Relaxed structures: Ti2Ag

In Ti2Ag, one Ag atom in 9 was replaced by Zn, In or Pt. All runs used one cell of 27 atoms, in which the atoms and the lattice relaxed.

Zn substituting for Ag in Ti2Ag (I4/mmm), 1 in 9, relaxed in PBEsol (VASP):
{"group": "I4/mmm", "cell": {"a": 8.624, "c": 11.936}, "sites": [["Ag", "8h", 0.1667, 0.1667, 0.5], ["Ag", "8i", 0, 0.3313, 0], ["Ti", "4e", 0, 0, 0.3291], ["Ti", "16m", 0.1658, 0.1658, 0.1709], ["Ti", "16n", 0, 0.3333, 0.3284], ["Zn", "2a", 0, 0, 0]]}

In substituting for Ag in Ti2Ag (I4/mmm), 1 in 9, relaxed in PBEsol (VASP):
{"group": "I4/mmm", "cell": {"a": 8.574, "c": 12.258}, "sites": [["Ag", "8h", 0.1676, 0.1676, 0.5], ["Ag", "8i", 0, 0.3344, 0], ["In", "2a", 0, 0, 0], ["Ti", "4e", 0, 0, 0.3321], ["Ti", "16m", 0.1662, 0.1662, 0.1751], ["Ti", "16n", 0, 0.3345, 0.3288]]}

Pt substituting for Ag in Ti2Ag (I4/mmm), 1 in 9, relaxed in PBEsol (VASP):
{"group": "I4/mmm", "cell": {"a": 8.735, "c": 11.623}, "sites": [["Ag", "8h", 0.1651, 0.1651, 0.5], ["Ag", "8i", 0, 0.3348, 0], ["Pt", "2a", 0, 0, 0], ["Ti", "4e", 0, 0, 0.3269], ["Ti", "16m", 0.1659, 0.1659, 0.1677], ["Ti", "16n", 0, 0.3323, 0.3278]]}

Pt substituting for Ag in Ti2Ag (I4/mmm), 1 in 9, relaxed in r2SCAN (VASP):
{"group": "I4/mmm", "cell": {"a": 8.879, "c": 11.603}, "sites": [["Ag", "8h", 0.1648, 0.1648, 0.5], ["Ag", "8i", 0, 0.3351, 0], ["Pt", "2a", 0, 0, 0], ["Ti", "4e", 0, 0, 0.3271], ["Ti", "16m", 0.1658, 0.1658, 0.167], ["Ti", "16n", 0, 0.3321, 0.3281]]}
